Relaxed structures: In2Ga3PAs4

One point defect at a time was put into In2Ga3PAs4: Ga vacancy (site 1 of 3); As vacancy (site 4 of 4); As-on-In antisite (next to 1 As and 3 P). The perfect cell has 30 atoms. Its lattice was held, and the atoms relaxed.

In2Ga3PAs4 (Cm), relaxed in PBEsol (VASP):
{"group": "Cm", "cell": {"a": 7.093, "b": 4.095, "c": 16.914, "beta": 98.04}, "sites": [["As", "2a", 0.0535, 0.5, 0.6594], ["As", "2a", 0.147, 0, 0.4416], ["As", "2a", 0.3481, 0, 0.0446], ["As", "2a", 0.4504, 0.5, 0.8516], ["Ga", "2a", 0.1017, 0.5, 0.8052], ["Ga", "2a", 0.2982, 0.5, 0.395], ["Ga", "2a", 0.4993, 0.5, 0.9982], ["In", "2a", 0.1997, 0, 0.5981], ["In", "2a", 0.4006, 0, 0.2017], ["P", "2a", 0.2516, 0.5, 0.2547]]}

A neutral Ga vacancy (site 1 of 3) in In2Ga3PAs4 (Cm), 30-atom cell, spin-polarized, relaxed in PBEsol (VASP):
29
Lattice="-6.1425 -3.5464 0 6.1425 -3.5464 0 2.0475 1.1821 16.7475" pbc="T T T"
Ga -2.048 -3.549 0.067
Ga 2.045 -3.546 0.067
As -0.002 -4.916 0.61
As -1.891 -1.092 0.609
As 1.884 -1.09 0.61
In 0.001 -4.74 3.252
In -2.04 -1.178 3.25
In 2.038 -1.175 3.252
P -4.092 -2.362 4.207
P 0 -2.369 4.197
P 4.09 -2.362 4.197
Ga -4.089 -2.361 6.567
Ga 0.001 -2.37 6.556
Ga 4.091 -2.36 6.556
As -2.043 -3.549 7.388
As 2.048 -3.541 7.388
As -0.003 -0.002 7.374
In -2.041 -3.551 10.037
In 2.047 -3.538 10.037
In -0.007 -0.004 10.024
As 0.014 -4.742 11.108
As -2.062 -1.191 11.107
As 2.043 -1.164 11.108
Ga 0.051 -4.755 13.608
Ga -2.093 -1.209 13.605
Ga 2.05 -1.124 13.608
As 0.002 -2.362 14.303
As 4.098 -2.364 14.303
As -4.091 -2.362 14.569

A neutral As vacancy (site 4 of 4) in In2Ga3PAs4 (Cm), 30-atom cell, spin-polarized, relaxed in PBEsol (VASP):
29
Lattice="-6.1425 -3.5464 0 6.1425 -3.5464 0 2.0475 1.1821 16.7475" pbc="T T T"
Ga 0.021 -6.879 0.211
Ga -1.852 -3.635 0.211
As -1.986 -1.195 0.82
As 2.067 -1.123 0.82
In -0.129 -4.803 2.748
In 4.015 -4.767 3.452
In 1.974 -1.232 3.452
P 1.854 -5.886 4.136
P -0.076 -2.544 4.136
P 4.118 -2.351 4.177
Ga 1.946 -5.9 6.515
Ga -0.041 -2.458 6.515
Ga 4.1 -2.361 6.545
As -2.123 -3.547 7.347
As -0.038 -0.065 7.347
As 2.035 -3.554 7.368
In -2.069 -3.537 10.003
In 2.065 -3.536 10.035
In -0.003 -0.024 10.003
As -0.006 -4.732 11.025
As -2.036 -1.195 11.096
As 2.042 -1.166 11.096
Ga 0.068 -4.689 13.496
Ga -1.999 -1.201 13.574
Ga 2.055 -1.131 13.574
As 4.122 -2.348 14.276
As 2.076 -5.838 14.425
As 0.077 -2.376 14.425
Ga 4.342 -2.222 16.701

A neutral As-on-In antisite (next to 1 As and 3 P) in In2Ga3PAs4 (Cm), 30-atom cell, spin-polarized, relaxed in PBEsol (VASP):
30
Lattice="-6.1425 -3.5464 0 6.1425 -3.5464 0 2.0475 1.1821 16.7475" pbc="T T T"
As 0.007 -4.724 0.706
As -2.045 -1.18 0.734
As 2.05 -1.181 0.734
As -0.003 -4.73 3.401
In 4.094 -4.728 3.363
In 2.047 -1.184 3.363
P 2.005 -5.886 4.278
P 0 -2.414 4.278
P 4.133 -2.342 4.287
Ga 2.028 -5.905 6.64
Ga -0.005 -2.383 6.64
Ga 4.103 -2.36 6.648
As -2.063 -3.542 7.403
As 2.051 -3.544 7.405
As -0.004 -0.016 7.403
In -2.045 -3.543 10.035
In 2.051 -3.544 10.031
In 0.004 0.001 10.035
As 0.005 -4.726 11.035
As 4.099 -4.725 11.037
As 2.052 -1.181 11.037
Ga 0.002 -4.727 13.475
Ga -2.049 -1.183 13.477
Ga 2.046 -1.183 13.477
As 4.097 -2.363 14.246
As -4.095 -2.367 14.251
As -0.002 -2.363 14.251
Ga 2.05 -5.909 16.701
Ga 0.003 -2.363 16.701
Ga 4.098 -2.363 16.698
